Relaxed structures: Ca2Ta2O7

Biaxial strain was applied to Ca2Ta2O7 in the (001) plane. Positive strain is tensile. The atoms and the rest of the lattice relaxed, so that the only stress is the imposed one.

Ca2Ta2O7 (Fd-3m), relaxed in HSE06 (VASP):
{"group": "Fd-3m", "origin": 2, "cell": {"a": 10.44}, "sites": [["Ca", "16d", 0, 0, 0.5], ["O", "8b", 0.125, 0.125, 0.625], ["O", "48f", 0.0666, 0.375, 0.375], ["Ta", "16c", 0, 0, 0]]}

Ca2Ta2O7 (Fd-3m), -2% biaxial strain in the (001) plane, relaxed in HSE06 (VASP):
{"group": "I4_1/amd", "origin": 2, "cell": {"a": 7.235, "c": 10.588}, "sites": [["Ca", "8c", 0, 0, 0], ["O", "4a", 0, 0.25, 0.875], ["O", "8e", 0, 0.25, 0.1814], ["O", "16g", 0.193, 0.057, 0.375], ["Ta", "8d", 0, 0, 0.5]]}

Ca2Ta2O7 (Fd-3m), -2% biaxial strain in the (001) plane, relaxed in PBEsol (VASP):
{"group": "I4_1/amd", "origin": 2, "cell": {"a": 7.223, "c": 10.571}, "sites": [["Ca", "8c", 0, 0, 0], ["O", "4a", 0, 0.25, 0.875], ["O", "8e", 0, 0.25, 0.1799], ["O", "16g", 0.1942, 0.0558, 0.375], ["Ta", "8d", 0, 0, 0.5]]}

Ca2Ta2O7 (Fd-3m), -2% biaxial strain in the (001) plane, relaxed in r2SCAN (VASP):
{"group": "I4_1/amd", "origin": 2, "cell": {"a": 7.243, "c": 10.6}, "sites": [["Ca", "8c", 0, 0, 0], ["O", "4a", 0, 0.25, 0.875], ["O", "8e", 0, 0.25, 0.1805], ["O", "16g", 0.1937, 0.0563, 0.375], ["Ta", "8d", 0, 0, 0.5]]}

Ca2Ta2O7 (Fd-3m), -1% biaxial strain in the (001) plane, relaxed in HSE06 (VASP):
{"group": "I4_1/amd", "origin": 2, "cell": {"a": 7.309, "c": 10.514}, "sites": [["Ca", "8c", 0, 0, 0], ["O", "4a", 0, 0.25, 0.875], ["O", "8e", 0, 0.25, 0.1825], ["O", "16g", 0.1923, 0.0577, 0.375], ["Ta", "8d", 0, 0, 0.5]]}

Ca2Ta2O7 (Fd-3m), -1% biaxial strain in the (001) plane, relaxed in PBEsol (VASP):
{"group": "I4_1/amd", "origin": 2, "cell": {"a": 7.297, "c": 10.497}, "sites": [["Ca", "8c", 0, 0, 0], ["O", "4a", 0, 0.25, 0.875], ["O", "8e", 0, 0.25, 0.1811], ["O", "16g", 0.1935, 0.0565, 0.375], ["Ta", "8d", 0, 0, 0.5]]}

Ca2Ta2O7 (Fd-3m), -1% biaxial strain in the (001) plane, relaxed in r2SCAN (VASP):
{"group": "I4_1/amd", "origin": 2, "cell": {"a": 7.317, "c": 10.526}, "sites": [["Ca", "8c", 0, 0, 0], ["O", "4a", 0, 0.25, 0.875], ["O", "8e", 0, 0.25, 0.1816], ["O", "16g", 0.1931, 0.0569, 0.375], ["Ta", "8d", 0, 0, 0.5]]}

Ca2Ta2O7 (Fd-3m), +1% biaxial strain in the (001) plane, relaxed in HSE06 (VASP):
{"group": "I4_1/amd", "origin": 2, "cell": {"a": 7.456, "c": 10.368}, "sites": [["Ca", "8c", 0, 0, 0], ["O", "4a", 0, 0.25, 0.875], ["O", "8e", 0, 0.25, 0.1842], ["O", "16g", 0.1908, 0.0592, 0.375], ["Ta", "8d", 0, 0, 0.5]]}

Ca2Ta2O7 (Fd-3m), +1% biaxial strain in the (001) plane, relaxed in PBEsol (VASP):
{"group": "I4_1/amd", "origin": 2, "cell": {"a": 7.444, "c": 10.351}, "sites": [["Ca", "8c", 0, 0, 0], ["O", "4a", 0, 0.25, 0.875], ["O", "8e", 0, 0.25, 0.1832], ["O", "16g", 0.192, 0.058, 0.375], ["Ta", "8d", 0, 0, 0.5]]}

Ca2Ta2O7 (Fd-3m), +1% biaxial strain in the (001) plane, relaxed in r2SCAN (VASP):
{"group": "I4_1/amd", "origin": 2, "cell": {"a": 7.465, "c": 10.379}, "sites": [["Ca", "8c", 0, 0, 0], ["O", "4a", 0, 0.25, 0.875], ["O", "8e", 0, 0.25, 0.1835], ["O", "16g", 0.1916, 0.0584, 0.375], ["Ta", "8d", 0, 0, 0.5]]}

Ca2Ta2O7 (Fd-3m), +2% biaxial strain in the (001) plane, relaxed in HSE06 (VASP):
{"group": "I4_1/amd", "origin": 2, "cell": {"a": 7.53, "c": 10.296}, "sites": [["Ca", "8c", 0, 0, 0], ["O", "4a", 0, 0.25, 0.875], ["O", "8e", 0, 0.25, 0.1849], ["O", "16g", 0.19, 0.06, 0.375], ["Ta", "8d", 0, 0, 0.5]]}

Ca2Ta2O7 (Fd-3m), +2% biaxial strain in the (001) plane, relaxed in PBEsol (VASP):
{"group": "I4_1/amd", "origin": 2, "cell": {"a": 7.518, "c": 10.278}, "sites": [["Ca", "8c", 0, 0, 0], ["O", "4a", 0, 0.25, 0.875], ["O", "8e", 0, 0.25, 0.184], ["O", "16g", 0.1912, 0.0588, 0.375], ["Ta", "8d", 0, 0, 0.5]]}

Ca2Ta2O7 (Fd-3m), +2% biaxial strain in the (001) plane, relaxed in r2SCAN (VASP):
{"group": "I4_1/amd", "origin": 2, "cell": {"a": 7.539, "c": 10.306}, "sites": [["Ca", "8c", 0, 0, 0], ["O", "4a", 0, 0.25, 0.875], ["O", "8e", 0, 0.25, 0.1843], ["O", "16g", 0.1908, 0.0592, 0.375], ["Ta", "8d", 0, 0, 0.5]]}

Ca2Ta2O7 (Fd-3m), +2% biaxial strain in the (001) plane, other dimensions held, relaxed in HSE06 (VASP):
{"group": "I4_1/amd", "origin": 2, "cell": {"a": 7.53, "c": 10.44}, "sites": [["Ca", "8c", 0, 0, 0], ["O", "4a", 0, 0.25, 0.875], ["O", "8e", 0, 0.25, 0.1857], ["O", "16g", 0.1892, 0.0608, 0.375], ["Ta", "8d", 0, 0, 0.5]]}

Ca2Ta2O7 (Fd-3m), +2% biaxial strain in the (001) plane, other dimensions held, relaxed in PBEsol (VASP):
{"group": "I4_1/amd", "origin": 2, "cell": {"a": 7.518, "c": 10.424}, "sites": [["Ca", "8c", 0, 0, 0], ["O", "4a", 0, 0.25, 0.875], ["O", "8e", 0, 0.25, 0.1848], ["O", "16g", 0.1902, 0.0598, 0.375], ["Ta", "8d", 0, 0, 0.5]]}

Ca2Ta2O7 (Fd-3m), +2% biaxial strain in the (001) plane, other dimensions held, relaxed in r2SCAN (VASP):
{"group": "I4_1/amd", "origin": 2, "cell": {"a": 7.539, "c": 10.452}, "sites": [["Ca", "8c", 0, 0, 0], ["O", "4a", 0, 0.25, 0.875], ["O", "8e", 0, 0.25, 0.185], ["O", "16g", 0.1899, 0.0601, 0.375], ["Ta", "8d", 0, 0, 0.5]]}
